Relaxed structures: CaMn2Bi2

In CaMn2Bi2, every Ca atom was replaced by Sr or Ba. Each began in the structure of CaMn2Bi2, and the atoms and the lattice relaxed within its symmetry.

CaMn2Bi2 (P-3m1), spin-polarized, not the ground state, relaxed in r2SCAN:
{"group": "P-3m1", "cell": {"a": 4.674, "c": 7.666}, "sites": [["Bi", "2d", "1/3", "2/3", 0.754], ["Ca", "1a", 0, 0, 0], ["Mn", "2d", "1/3", "2/3", 0.375]]}

CaMn2Bi2 (P-3m1), spin-polarized, not the ground state, relaxed in PBEsol:
{"group": "P-3m1", "cell": {"a": 4.429, "c": 7.784}, "sites": [["Bi", "2d", "1/3", "2/3", 0.7482], ["Ca", "1a", 0, 0, 0], ["Mn", "2d", "1/3", "2/3", 0.3905]]}

CaMn2Bi2 (P-3m1), spin-polarized, not the ground state, relaxed in HSE06:
{"group": "P-3m1", "cell": {"a": 4.716, "c": 7.667}, "sites": [["Bi", "2d", "1/3", "2/3", 0.7559], ["Ca", "1a", 0, 0, 0], ["Mn", "2d", "1/3", "2/3", 0.3727]]}

CaMn2Bi2 (P-3m1), spin-polarized, not the ground state, relaxed in HISS:
{"group": "P-3m1", "cell": {"a": 4.724, "c": 7.691}, "sites": [["Bi", "2d", "1/3", "2/3", 0.7553], ["Ca", "1a", 0, 0, 0], ["Mn", "2d", "1/3", "2/3", 0.3721]]}

SrMn2Bi2 (P-3m1), spin-polarized, not the ground state, relaxed in PBEsol:
{"group": "P-3m1", "cell": {"a": 4.531, "c": 7.998}, "sites": [["Bi", "2d", "1/3", "2/3", 0.7359], ["Mn", "2d", "1/3", "2/3", 0.3879], ["Sr", "1a", 0, 0, 0]]}

SrMn2Bi2 (P-3m1), spin-polarized, not the ground state, relaxed in HSE06:
{"group": "P-3m1", "cell": {"a": 4.776, "c": 7.949}, "sites": [["Bi", "2d", "1/3", "2/3", 0.7431], ["Mn", "2d", "1/3", "2/3", 0.3746], ["Sr", "1a", 0, 0, 0]]}

SrMn2Bi2 (P-3m1), spin-polarized, not the ground state, relaxed in HISS:
{"group": "P-3m1", "cell": {"a": 4.781, "c": 7.957}, "sites": [["Bi", "2d", "1/3", "2/3", 0.7435], ["Mn", "2d", "1/3", "2/3", 0.3741], ["Sr", "1a", 0, 0, 0]]}

BaMn2Bi2 (P-3m1), spin-polarized, not the ground state, relaxed in r2SCAN:
{"group": "P-3m1", "cell": {"a": 4.808, "c": 8.251}, "sites": [["Ba", "1a", 0, 0, 0], ["Bi", "2d", "1/3", "2/3", 0.7284], ["Mn", "2d", "1/3", "2/3", 0.3781]]}

BaMn2Bi2 (P-3m1), spin-polarized, not the ground state, relaxed in PBEsol:
{"group": "P-3m1", "cell": {"a": 4.628, "c": 8.217}, "sites": [["Ba", "1a", 0, 0, 0], ["Bi", "2d", "1/3", "2/3", 0.7245], ["Mn", "2d", "1/3", "2/3", 0.3851]]}

BaMn2Bi2 (P-3m1), spin-polarized, not the ground state, relaxed in HSE06:
{"group": "P-3m1", "cell": {"a": 4.837, "c": 8.247}, "sites": [["Ba", "1a", 0, 0, 0], ["Bi", "2d", "1/3", "2/3", 0.7316], ["Mn", "2d", "1/3", "2/3", 0.3775]]}

BaMn2Bi2 (P-3m1), spin-polarized, not the ground state, relaxed in HISS:
{"group": "P-3m1", "cell": {"a": 4.843, "c": 8.251}, "sites": [["Ba", "1a", 0, 0, 0], ["Bi", "2d", "1/3", "2/3", 0.7323], ["Mn", "2d", "1/3", "2/3", 0.377]]}

SrMn2Bi2 (P-3m1), held on the lattice of CaMn2Bi2, spin-polarized, relaxed in r2SCAN:
{"group": "P-3m1", "cell": {"a": 4.674, "c": 7.666}, "sites": [["Bi", "2d", "1/3", "2/3", 0.7449], ["Mn", "2d", "1/3", "2/3", 0.3735], ["Sr", "1a", 0, 0, 0]]}

SrMn2Bi2 (P-3m1), held on the lattice of CaMn2Bi2, spin-polarized, relaxed in PBEsol:
{"group": "P-3m1", "cell": {"a": 4.429, "c": 7.784}, "sites": [["Bi", "2d", "1/3", "2/3", 0.7371], ["Mn", "2d", "1/3", "2/3", 0.3911], ["Sr", "1a", 0, 0, 0]]}

SrMn2Bi2 (P-3m1), held on the lattice of CaMn2Bi2, spin-polarized, relaxed in HSE06:
{"group": "P-3m1", "cell": {"a": 4.716, "c": 7.666}, "sites": [["Bi", "2d", "1/3", "2/3", 0.7475], ["Mn", "2d", "1/3", "2/3", 0.3721], ["Sr", "1a", 0, 0, 0]]}

SrMn2Bi2 (P-3m1), held on the lattice of CaMn2Bi2, spin-polarized, relaxed in HISS:
{"group": "P-3m1", "cell": {"a": 4.724, "c": 7.692}, "sites": [["Bi", "2d", "1/3", "2/3", 0.7476], ["Mn", "2d", "1/3", "2/3", 0.3719], ["Sr", "1a", 0, 0, 0]]}
